Orthorhombic Mn2V4Si3Ge2 from first principles

The starting structure is that of Cr2Nb4Si5 (Ibam), with Cr replaced by Mn, Nb replaced by V, and the Si on one of its sites replaced by Ge.

Method
VASP relaxed the atoms and the lattice in PBE, with PBE PAW potentials (Si, V_pv, Mn_pv, Ge_d), a 520 eV cutoff, Gaussian smearing of 0.1 eV and 6×6×6 k-points along the computed cell's own vectors. The spins are collinear and spin–orbit coupling is left out, so no moment has an orbital part. An atom's moment is the part within a sphere round it, so the atoms' moments needn't add up to the cell's. In a test, such moments on V to Ni lay typically 0.2 to 0.4 μB from measured ordered moments. In a test, a search of spin orders like the one below ended with antiparallel spins for three in four known antiferromagnets, and with parallel ones for seven in eight ferromagnets.

Computing times, on virtual CPUs of a shared server
Method | k-points | Work | Runs | Total CPU time
PBE (VASP) | 6×6×6 | 1 cell of 22 atoms, relaxed | 4 | 12 h
A total includes any relaxation, mostly from another method's geometry, and further runs for band edges, spin states, other properties or references, whose cells and meshes can differ.

The PBE formation energy is against the pure elements, each relaxed by the same method, and has no fitted corrections. In a test on known compounds, such values lay typically 0.05 eV per atom from measured enthalpies, and over 0.18 in one case of ten. It doesn't show whether the crystal is stable against other compounds.

Structure
The crystal is orthorhombic (Ibam). Its 22-atom cell in POSCAR format:
Mn2V4Si3Ge2
1.0
0 0 4.8637
7.577 0 0
-3.7885 7.8667 2.4319
Si V Mn Ge
6 8 4 4
Direct
0.75 0 0
0.25 0 0
0.5673 0.5173 0.8654
0.4327 0.4827 0.1346
0.9327 0.652 0.1346
0.0673 0.348 0.8654
0.9387 0.3155 0.1226
0.0613 0.6845 0.8774
0.5613 0.193 0.8774
0.4387 0.807 0.1226
0.6366 0.7502 0.7268
0.3634 0.2498 0.2732
0.8634 0.0233 0.2732
0.1366 0.9767 0.7268
0.4397 0.3103 0.6207
0.0603 0.6897 0.3793
0.5603 0.6897 0.3793
0.9397 0.3103 0.6207
0.7866 0.4139 0.4268
0.2134 0.5861 0.5732
0.2866 0.013 0.4268
0.7134 0.987 0.5732

Spin moments in μB, in the same order of atoms:
PBE: −0.01 −0.01 −0.03 −0.03 −0.03 −0.03 0.16 0.16 0.16 0.16 0.39 0.39 0.39 0.39 2.02 2.02 2.02 2.02 −0.05 −0.05 −0.05 −0.05

Results
Property | Method and value
Net spin moment of the 22-atom cell | PBE gives 10.19 μB
Formation energy | PBE gives −0.385 eV/atom
Volume | PBE gives 13.18 Å³ per atom

In PBE the state given has parallel spins, and no gap or one of under 0.1 eV. Its spins started with sizes of 2.5 μB on V and 4 μB on Mn. The crystal was first relaxed from a start with parallel spins, and two other patterns of signs were then tried at that geometry. The first state is the one given. The nearest other had antiparallel spins that cancel, and lay within 1 meV per atom of Mn or V of it, above or below. So small a difference leaves the true order open. The relaxation kept the symmetry of the atoms and their starting spins. Any distortions of under 0.02 Å were then averaged out.